Orthorhombic Ti2TaNbCu2Ru2 from first principles

This crystal was built from Ti2TaNbRu4 (P4/mmm; itself made from TiTaRu2 by substitution) by making a 1 + 1 superlattice of Ru and Cu (100) planes ({110} on the underlying cubic axes).

r2SCAN: meta-GGA DFT (VASP), gave the structure
PBEsol: plane-wave DFT (VASP), relaxed for itself
WC: plane-wave DFT with the Wu-Cohen GGA (GPAW), at the r2SCAN geometry

Computing times, on virtual CPUs of a shared server
Method | k-points | One run
r2SCAN (VASP) | 8×8×6 | not given
r2SCAN (GPAW) | 8×8×6 | 4.5 min on 8 CPUs
PBEsol (VASP) | 8×8×6 | not given
WC (GPAW) | 8×8×6 | 2.1 min on 8 CPUs
rSCAN (GPAW) | 8×8×6 | 5.2 min on 8 CPUs
One run is the wall time to compute the 8-atom cell from scratch, at fixed geometry with those k-points, plus any analysis of its bands, orbitals and charges, which differs between methods.

The density of states is a broadened average over interpolated bands, and can be 20% or more from the value at the Fermi level itself.

The crystal is orthorhombic (Pmmm). Its primitive cell in POSCAR format:
Ti2TaNbCu2Ru2
1.0
-4.4103 0 0
0 0 -4.3986
0 -6.1692 0
Ti Nb Cu Ru Ta
2 1 2 2 1
Direct
0 0 0.5
0.5 0.5 0
0.5 0.5 0.5
0 0.5 0.758
0 0.5 0.242
0.5 0 0.2492
0.5 0 0.7508
0 0 0

Method | Formation energy (eV/atom) | Volume per atom (Å³) | Density of states within 0.4 eV of E_F (states/eV per atom)
r2SCAN | −0.248 | 14.96 | 0.66
PBEsol | −0.203 | 14.64 | 0.76
WC | n/a | n/a | 0.78

It has no band gap in r2SCAN. The machine-learned potential MACE-MPA-0 has no result, as it relaxes the crystal to another structure.